Computed properties of NiPd5Fe2 (I4/mmm)

NiPd5Fe2 was built from Ni3Fe (Pm-3m) by replacing 83.3% of the Ni by Pd in an ordered pattern.

How was it computed?
Structure relaxed by PBEsol in our DFT code. Also run on that structure: the hybrid HSE06 (our DFT code) and r2SCAN (VASP). Relaxed separately: the machine-learned potential PET-OMat-S.

Computing times, on virtual CPUs of a shared Intel Xeon server
Method | k-points | One run
PBEsol (our DFT code) | 11×11×11 | 2.2 min on 2 CPUs
r2SCAN (VASP) | 11×11×11 | not given
HSE06 (our DFT code) | 9×9×9 | 2.1 min on 16 CPUs
PET-OMat-S | n/a | under 1 s on 1 CPU
PBEsol+DMFT (w2dynamics) | 10×10×10 | not given
One run is the wall time to compute the 8-atom cell from scratch, at fixed geometry with those k-points, plus any analysis of its bands, orbitals and charges, which differs between methods. DMFT's k-points and times are for primitive cells, which can have fewer atoms, and one run covers its bands and all the iterations of its loop.

HSE06 tends to make a metal's bands too wide and its moments too large, so a GGA is often nearer to measurement. The density of states is a broadened average over interpolated bands, and can be 20% or more from the value at the Fermi level itself. Bulk NiPd5Fe2 was computed with parallel spins. At its relaxed geometry under PBEsol, the lower of two antiparallel starts ends about 40 meV per magnetic atom higher, and no other order was tried.

Where are the atoms?
Tetragonal, I4/mmm (No. 139), with a = 5.380 Å, c = 7.471 Å
Fe 4c (0, 1/2, 0)
Pd 8f (1/4, 1/4, 1/4), 2a (0, 0, 0)
Ni 2b (0, 0, 1/2)

What does the calculation predict?
Property | Method and value
Formation energy (eV/atom) | PBEsol gives −0.055, PET-OMat-S gives −0.081
Spin moment per atom (μB) | PBEsol gives 1.12, HSE06 gives 1.24, r2SCAN gives 1.15
Volume per atom (Å³) | PBEsol gives 13.52, PET-OMat-S gives 14.11
Bulk modulus (GPa) | PBEsol gives 202, PET-OMat-S gives 147
Density of states within 0.4 eV of E_F (states/eV per atom) | PBEsol gives 0.98, HSE06 gives 0.40, r2SCAN gives 0.70
Shear modulus (GPa) | PBEsol gives 86, PET-OMat-S gives 71

It has no band gap in PBEsol, and the states at the Fermi level are mainly Fe d and Pd d. It has none in HSE06 either. Dynamical mean-field theory (PBEsol+DMFT in w2dynamics; U = 6.6 eV and J = 0.82 eV on Fe d; U = 8.5 eV and J = 0.93 eV on Ni d; U = 5.1 eV and J = 0.7 eV on Pd d) describes the paramagnet at 600 K. Such results depend on U and J. The paramagnet is a metal whose carriers scatter strongly off the large moments of Fe, so no mass enhancement is given. It has unscreened d moments of up to 2.9 μB.

What is known of its stability?
At 0 K, PET-OMat-S finds no imaginary vibration in a supercell of 64 atoms. Its PBEsol energy of mixing from Ni3Fe and Pd3Fe in the Pm-3m structure is +26 meV/atom.